Relaxed structures: HfC

Biaxial strain was applied to HfC in the (0001) plane. Positive strain is tensile. The atoms and the rest of the lattice relaxed, so that the only stress is the imposed one.

HfC (P63mc), -0.5% biaxial strain in the (0001) plane, relaxed in PBE (VASP):
{"group": "P6_3mc", "cell": {"a": 3.646, "c": 10.926}, "sites": [["C", "2a", 0, 0, 0.492], ["C", "2b", "1/3", "2/3", 0.2473], ["Hf", "2a", 0, 0, 0.1936], ["Hf", "2b", "1/3", "2/3", 0.4432]]}

HfC (P63mc), -1% biaxial strain in the (0001) plane, relaxed in PBE (VASP):
{"group": "P6_3mc", "cell": {"a": 3.627, "c": 11.023}, "sites": [["C", "2a", 0, 0, 0.4931], ["C", "2b", "1/3", "2/3", 0.2479], ["Hf", "2a", 0, 0, 0.1927], ["Hf", "2b", "1/3", "2/3", 0.4424]]}

HfC (P63mc), -1.5% biaxial strain in the (0001) plane, relaxed in PBE (VASP):
{"group": "P6_3mc", "cell": {"a": 3.609, "c": 11.116}, "sites": [["C", "2a", 0, 0, 0.494], ["C", "2b", "1/3", "2/3", 0.2485], ["Hf", "2a", 0, 0, 0.1918], ["Hf", "2b", "1/3", "2/3", 0.4416]]}

HfC (P63mc), -1.5% biaxial strain in the (0001) plane, other dimensions held, relaxed in PBE (VASP):
{"group": "P6_3mc", "cell": {"a": 3.609, "c": 10.822}, "sites": [["C", "2a", 0, 0, 0.4917], ["C", "2b", "1/3", "2/3", 0.2471], ["Hf", "2a", 0, 0, 0.1936], ["Hf", "2b", "1/3", "2/3", 0.4435]]}
